Relaxed structures: ZrSi2

The outermost plane of Zr on both faces of a (001) film of ZrSi2 was replaced by Ti, Hf or Ta. The film has 15 atoms in its cell. They relaxed, at the in-plane lattice that an earlier step gave it.

A (001) film of ZrSi2, about 9 Å thick, relaxed in PBE (VASP):
15
Lattice="7.617 0.0002 0 -0.9006 3.5928 0 0 0 20.3595" pbc="T T F"
Si 6.615 1.658 6.376
Zr 1.453 0.364 6.564
Si 3.056 2.675 6.614
Si 3.559 0.892 8.291
Si 0.276 1.979 8.346
Zr 5.225 3.219 8.284
Zr 1.48 0.371 10.18
Si 6.37 1.597 10.18
Si 3.122 2.692 10.18
Si 0.276 1.979 12.013
Si 3.559 0.892 12.068
Zr 5.225 3.219 12.075
Si 3.056 2.675 13.745
Zr 1.453 0.364 13.795
Si 6.615 1.658 13.984

A (001) film of ZrSi2, about 9 Å thick, with Ti for the outermost Zr, relaxed in PBE (VASP):
15
Lattice="7.617 0.0002 0 -0.9006 3.5928 0 0 0 20.609" pbc="T T F"
Si 6.742 1.69 6.487
Ti 1.445 0.362 6.846
Si 2.925 2.643 6.773
Si 3.541 0.888 8.413
Zr 5.222 3.218 8.376
Si 0.31 1.987 8.477
Zr 1.479 0.371 10.305
Si 6.367 1.596 10.305
Si 3.124 2.692 10.305
Si 0.31 1.987 12.132
Si 3.541 0.888 12.196
Zr 5.222 3.218 12.233
Ti 1.445 0.362 13.763
Si 2.925 2.643 13.836
Si 6.742 1.69 14.122

A (001) film of ZrSi2, about 9 Å thick, with Hf for the outermost Zr, relaxed in PBE (VASP):
15
Lattice="7.617 0.0002 0 -0.9006 3.5928 0 0 0 20.609" pbc="T T F"
Si 6.651 1.667 6.488
Hf 1.455 0.365 6.728
Si 3.038 2.671 6.729
Si 3.556 0.891 8.416
Zr 5.223 3.219 8.394
Si 0.271 1.977 8.484
Zr 1.479 0.371 10.305
Si 6.352 1.592 10.305
Si 3.123 2.692 10.305
Si 0.271 1.977 12.125
Si 3.556 0.891 12.193
Zr 5.223 3.219 12.215
Hf 1.455 0.365 13.881
Si 3.038 2.671 13.88
Si 6.651 1.667 14.121

A (001) film of ZrSi2, about 9 Å thick, with Ta for the outermost Zr, relaxed in PBE (VASP):
15
Lattice="7.617 0.0002 0 -0.9006 3.5928 0 0 0 20.609" pbc="T T F"
Si 6.745 1.691 6.459
Si 2.93 2.644 6.727
Ta 1.459 0.366 6.902
Si 3.568 0.895 8.427
Zr 5.208 3.215 8.352
Si 0.282 1.98 8.508
Zr 1.496 0.375 10.305
Si 6.32 1.584 10.305
Si 3.14 2.696 10.305
Si 0.282 1.98 12.101
Si 3.568 0.895 12.182
Zr 5.208 3.215 12.257
Ta 1.459 0.366 13.707
Si 2.93 2.644 13.882
Si 6.745 1.691 14.15
